Cubic ZrNi3 from first principles

This crystal was derived from TiPt3 (Pm-3m) by replacing Pt by Ni, then replacing Ti by Zr.

Method
We optimised the atoms and lattice with plane-wave PBEsol in GPAW, keeping the symmetry. For comparison we relaxed it with the machine-learned potential SevenNet-l3i5 and AM05 (VASP).

Computing times, on virtual CPUs of a shared Intel Xeon server
Method | k-points | One run
PBEsol (GPAW) | 11×11×11 | 94 s on 2 CPUs
AM05 (VASP) | 11×11×11 | not given
r2SCAN+rVV10 (VASP) | 11×11×11 | not given
SevenNet-l3i5 | n/a | under 1 s on 1 CPU
One run is the wall time to compute the 4-atom cell from scratch, at fixed geometry with those k-points, plus any analysis of its bands, orbitals and charges, which differs between methods.

The properties listed below are for a state with no moment on Ni. The density of states is a broadened average over interpolated bands, and can be 20% or more from the value at the Fermi level itself. A review of the runs doubts the density of states, as the average over energy may be far from the value at the Fermi level itself, and can even change the other way. A review of the runs doubts the density of states, as the average over energy may be centred away from the program's own Fermi level.

Structure
The crystal is cubic (Pm-3m). Its primitive cell in JSON:
{"lattice_angstrom": [[-3.6961, 0.0, 0.0], [0.0, -3.6961, 0.0], [0.0, 0.0, 3.6961]], "species": ["Zr", "Ni", "Ni", "Ni"], "fractional": [[0.0, 0.0, 0.0], [0.5, 0.5, 0.0], [0.5, 0.0, 0.5], [0.0, 0.5, 0.5]]}

Properties
Property | Method and value
Formation energy (eV/atom) | PBEsol gives −0.461, SevenNet-l3i5 gives −0.445, AM05 gives −0.447
Volume per atom (Å³) | PBEsol gives 12.62, SevenNet-l3i5 gives 13.15, AM05 gives 12.59
Bulk modulus (GPa) | PBEsol gives 192, SevenNet-l3i5 gives 194, AM05 gives 187
Density of states at E_F (states/eV per atom) | PBEsol gives 1.16, AM05 gives 1.20
Shear modulus (GPa) | PBEsol gives 72, SevenNet-l3i5 gives 61

It has no band gap in PBEsol, and the states at the Fermi level are mainly Ni d and Zr d. The force field EAM disagrees on the bulk modulus, giving 134 GPa.

Experiment
A sample of this composition has been made, with a cell that fits P63/mmc (quoted by Dey et al., 2017).

Stability
At 0 K, PBEsol in the program VASP finds no imaginary vibration at the zone centre.